Computed properties of Ru2CoPdSi8 (R-3m)

Ru2CoPdSi8 was modelled from Ru2CoNiSi8 (R-3m; itself made from CoSi2 by substitution) by replacing Ni by Pd.

VASP relaxed the cell in PBE, with PBE PAW potentials (Si, Co, Ru_pv, Pd), a 450 eV cutoff, Gaussian smearing of 0.1 eV. A copy was also relaxed with the machine-learned potential SevenNet-0.

Computing times, on virtual CPUs of a shared server
Method | k-points | One run
PBE (VASP) | 9×9×9 | 3.3 min on 4 CPUs
r2SCAN (VASP) | 9×9×9 | 7.5 min on 8 CPUs
SevenNet-0 | n/a | under 1 s on 1 CPU
One run is the wall time to compute the 12-atom cell from scratch, at fixed geometry with those k-points, plus any analysis of its bands, orbitals and charges, which differs between methods.

A machine-learned potential finds that this structure, once disturbed, distorts and gains at least 29 meV per atom. The density of states is a broadened average over interpolated bands, and can be 20% or more from the value at the Fermi level itself. The properties listed below are for a state with no moment on Co.

{"space_group": "R-3m (No. 166, hexagonal axes)", "abc_angstrom": [3.884, 3.884, 40.879], "angles": [90, 90, 120], "sites": [["Si", "6c", 0, 0, 0.063], ["Si", "6c", 0, 0, 0.3059], ["Si", "6c", 0, 0, 0.1851], ["Si", "6c", 0, 0, 0.4444], ["Co", "3b", 0, 0, 0.5], ["Pd", "3a", 0, 0, 0], ["Ru", "6c", 0, 0, 0.2463]]}

Formation energy (eV/atom): PBE gives −0.306, SevenNet-0 gives −0.397
Volume per atom (Å³): PBE gives 14.83, SevenNet-0 gives 14.70
Density of states within 0.4 eV of E_F (states/eV per atom): PBE gives 0.41

It has no band gap in PBE, and the states at the Fermi level are mainly Ru d and Si p.

At 0 K, SevenNet-0 finds almost no stiffness against one strain.